Relaxed structures: HfMo2O8

In HfMo2O8, one Mo atom in 8 was replaced by V or W. All runs used one cell of 44 atoms, in which the atoms and the lattice relaxed.

HfMo2O8 (C2/c), relaxed in HSE06:
{"group": "C2/c", "cell": {"a": 11.333, "b": 8.013, "c": 7.453, "beta": 122.28}, "sites": [["Hf", "4e", 0, 0.0194, 0.75], ["Mo", "8f", 0.2144, 0.2783, 0.2582], ["O", "8f", 0.0939, 0.1134, 0.0801], ["O", "8f", 0.1256, 0.4555, 0.1684], ["O", "8f", 0.1481, 0.1989, 0.7854], ["O", "8f", 0.1556, 0.1609, 0.4387]]}

V substituting for Mo in HfMo2O8 (C2/c), 1 in 8, spin-polarized, relaxed in HSE06:
44
Lattice="1.656 -4.014 6.3261 1.647 4.0202 6.3323 -11.2654 0.0127 0.0261" pbc="T T T"
O -4.954 0.41 1.127
Hf -1 0.146 1.585
O -8.331 0.374 2.132
O -2.737 -0.923 2.651
O 0.022 -1.295 2.789
O -3.98 1.328 3.558
O -1.247 0.902 3.653
O -6.965 -0.478 4.328
O -4.587 -1.536 4.54
O 1.107 2.406 4.537
Mo 0.272 -1.782 4.702
Hf -3.03 -0.193 4.724
Mo -5.33 2.289 4.703
Mo -0.629 2.212 4.798
V -6.224 -1.715 4.934
O -1.462 -1.606 4.958
O -7.064 2.487 4.974
O 0.909 -0.368 5.291
O 0.914 -3.121 5.816
O -4.73 0.949 5.818
O -1.983 1.261 5.931
O -7.536 -2.786 5.952
O -5.994 -1.234 6.736
O -0.353 2.72 6.719
O -3.251 -0.902 6.827
O -8.875 3.106 6.876
O -8.87 0.392 7.454
O -0.875 -2.434 7.667
O -6.475 1.626 7.753
Mo -1.722 1.768 7.848
Mo -7.334 -2.238 7.856
Hf -4.972 0.158 7.862
Mo -2.595 -2.199 7.977
Mo -8.217 1.809 8.012
O -9.069 -2.422 8.129
O -3.45 1.62 8.101
O -1.094 0.338 8.424
O -6.716 -0.906 9.001
O -3.941 -1.187 9.126
O -7.93 1.327 9.933
O -5.239 0.962 9.97
O 0.37 -0.382 10.569
Hf -6.996 -0.153 11.121
O -3.006 -0.318 11.599

V substituting for Mo in HfMo2O8 (C2/c), 1 in 8, spin-polarized, relaxed in PBEsol:
44
Lattice="1.7351 -3.9287 6.3024 1.7084 3.9065 6.2954 -11.4059 0.0377 -0.0625" pbc="T T T"
O -4.838 0.333 1.049
Hf -0.992 0.145 1.562
O -8.555 0.283 2.078
O -2.734 -0.892 2.618
O 0.005 -1.308 2.76
O -3.962 1.344 3.512
O -1.25 0.873 3.616
O -6.921 -0.374 4.223
O -4.579 -1.516 4.446
O 1.221 2.288 4.491
Mo -5.407 2.24 4.645
Mo 0.246 -1.767 4.672
Hf -3.028 -0.176 4.676
V -6.239 -1.711 4.797
Mo -0.531 2.155 4.755
O -1.508 -1.618 4.925
O -7.164 2.382 4.905
O 0.812 -0.298 5.273
O 1.006 -3.051 5.793
O -4.73 0.921 5.754
O -7.625 -2.678 5.87
O -1.99 1.266 5.872
O -5.978 -1.259 6.64
O -0.28 2.61 6.668
O -8.961 3.048 6.74
O -3.256 -0.881 6.757
O -8.8 0.313 7.269
O -0.745 -2.325 7.603
O -6.46 1.621 7.634
Mo -7.393 -2.183 7.755
Hf -4.983 0.145 7.811
Mo -1.746 1.717 7.783
Mo -2.487 -2.131 7.908
Mo -8.224 1.775 7.871
O -9.149 -2.306 8.025
O -3.491 1.621 8.034
O -1.201 0.235 8.391
O -6.687 -0.878 8.899
O -3.936 -1.212 9.044
O -7.971 1.312 9.783
O -5.254 0.942 9.885
O 0.635 -0.299 10.463
Hf -6.969 -0.128 10.965
O -3.073 -0.237 11.553

V substituting for Mo in HfMo2O8 (C2/c), 1 in 8, spin-polarized, relaxed in r2SCAN:
44
Lattice="1.7026 -3.9505 6.3245 1.6933 3.9395 6.3199 -11.3942 0.0127 -0.023" pbc="T T T"
O -4.876 0.353 1.075
Hf -0.999 0.142 1.574
O -8.525 0.288 2.13
O -2.75 -0.897 2.634
O 0.005 -1.308 2.778
O -3.975 1.35 3.54
O -1.252 0.879 3.638
O -6.96 -0.457 4.275
O -4.58 -1.538 4.492
O 1.183 2.319 4.51
Mo 0.252 -1.759 4.698
Hf -3.041 -0.184 4.7
Mo -5.415 2.253 4.677
Mo -0.569 2.176 4.777
V -6.229 -1.733 4.885
O -7.171 2.37 4.93
O -1.499 -1.611 4.954
O 0.837 -0.307 5.305
O 0.966 -3.075 5.812
O -4.754 0.923 5.782
O -7.613 -2.748 5.919
O -2.008 1.272 5.901
O -5.993 -1.275 6.702
O -0.305 2.64 6.701
O -3.265 -0.882 6.798
O -8.963 3.04 6.81
O -8.844 0.308 7.364
O -0.794 -2.35 7.638
O -6.486 1.614 7.684
Mo -7.413 -2.222 7.817
Hf -5.001 0.145 7.832
Mo -1.758 1.733 7.823
Mo -2.531 -2.15 7.95
Mo -8.244 1.762 7.946
O -9.167 -2.356 8.086
O -3.501 1.626 8.074
O -1.191 0.264 8.426
O -6.735 -0.896 8.955
O -3.967 -1.193 9.094
O -5.257 0.924 9.932
O -7.96 1.316 9.872
O 0.541 -0.314 10.513
Hf -7.019 -0.163 11.053
O -3.136 -0.244 11.615
